Relaxed structures: La4Zr3O12

Shear strain was applied to La4Zr3O12 between [11-20] and [0001]. The strain is the decrease of the right angle between them, in hundredths of a radian. Indices refer to the conventional cell of the ordered crystal (R-3). Only the atoms relaxed in the strained cells.

La4Zr3O12 (R-3), +1.5% shear strain between [11-20] and [0001], relaxed in PBEsol (VASP):
{"group": "P-1", "cell": {"a": 5.805, "b": 5.805, "c": 9.373, "alpha": 89.6, "beta": 72.38, "gamma": 60.0}, "sites": [["La", "2i", 0.2778, 0.8612, 0.5833], ["La", "2i", 0.4337, 0.2831, 0.8469], ["O", "2i", 0.0026, 0.295, 0.1254], ["O", "2i", 0.1711, 0.1, 0.3709], ["O", "2i", 0.1741, 0.7015, 0.1256], ["O", "2i", 0.2648, 0.2752, 0.6307], ["O", "2i", 0.3585, 0.5407, 0.3708], ["O", "2i", 0.4193, 0.8756, 0.8706], ["Zr", "1a", 0, 0, 0], ["Zr", "2i", 0.1519, 0.4241, 0.2744]]}

La4Zr3O12 (R-3), +3% shear strain between [11-20] and [0001], relaxed in PBEsol (VASP):
{"group": "P-1", "cell": {"a": 5.805, "b": 5.805, "c": 9.333, "alpha": 89.19, "beta": 72.73, "gamma": 60.01}, "sites": [["La", "2i", 0.2775, 0.8613, 0.5834], ["La", "2i", 0.4312, 0.2844, 0.8472], ["O", "2i", 0.0073, 0.2932, 0.1238], ["O", "2i", 0.1718, 0.0983, 0.3714], ["O", "2i", 0.1793, 0.6977, 0.1238], ["O", "2i", 0.2605, 0.2785, 0.6318], ["O", "2i", 0.3599, 0.5406, 0.3712], ["O", "2i", 0.4158, 0.8772, 0.8676], ["Zr", "1a", 0, 0, 0], ["Zr", "2i", 0.1537, 0.4232, 0.2744]]}

La4Zr3O12 (R-3), +4.5% shear strain between [11-20] and [0001], relaxed in PBEsol (VASP):
{"group": "P-1", "cell": {"a": 5.805, "b": 5.805, "c": 9.293, "alpha": 88.78, "beta": 73.08, "gamma": 60.01}, "sites": [["La", "2i", 0.2772, 0.8614, 0.5836], ["La", "2i", 0.4287, 0.2856, 0.8477], ["O", "2i", 0.0123, 0.2912, 0.1221], ["O", "2i", 0.1726, 0.0966, 0.3717], ["O", "2i", 0.1848, 0.6936, 0.1218], ["O", "2i", 0.2559, 0.2819, 0.6329], ["O", "2i", 0.3614, 0.5407, 0.3714], ["O", "2i", 0.412, 0.8789, 0.8646], ["Zr", "1a", 0, 0, 0], ["Zr", "2i", 0.1557, 0.4223, 0.2744]]}
